Relaxed structures: PtFe

In PtFe, every Fe atom was replaced by Al, Ti, Ga or Hf. Each began in the structure of PtFe, and the atoms and the lattice relaxed within its symmetry.

PtFe (P4/mmm), spin-polarized, unstable to distortion according to a learned potential, relaxed in PBE (VASP):
{"group": "P4/mmm", "cell": {"a": 3.216, "c": 2.742}, "sites": [["Fe", "1a", 0, 0, 0], ["Pt", "1d", 0.5, 0.5, 0.5]]}

PtAl (P4/mmm), relaxed in PBE (VASP):
{"group": "P4/mmm", "cell": {"a": 3.224, "c": 2.84}, "sites": [["Al", "1a", 0, 0, 0], ["Pt", "1d", 0.5, 0.5, 0.5]]}

PtTi (P4/mmm), unstable to distortion according to a learned potential, relaxed in PBE (VASP):
{"group": "P4/mmm", "cell": {"a": 3.389, "c": 2.773}, "sites": [["Pt", "1d", 0.5, 0.5, 0.5], ["Ti", "1a", 0, 0, 0]]}

PtGa (P4/mmm), relaxed in PBE (VASP):
{"group": "P4/mmm", "cell": {"a": 3.299, "c": 2.832}, "sites": [["Ga", "1a", 0, 0, 0], ["Pt", "1d", 0.5, 0.5, 0.5]]}

PtHf (Pm-3m), unstable to distortion according to a learned potential, relaxed in PBE (VASP):
{"group": "Pm-3m", "cell": {"a": 3.327}, "sites": [["Hf", "1a", 0, 0, 0], ["Pt", "1b", 0.5, 0.5, 0.5]]}

PtAl (P4/mmm), held on the lattice of PtFe, relaxed in PBE (VASP):
{"group": "P4/mmm", "cell": {"a": 3.216, "c": 2.742}, "sites": [["Al", "1a", 0, 0, 0], ["Pt", "1d", 0.5, 0.5, 0.5]]}
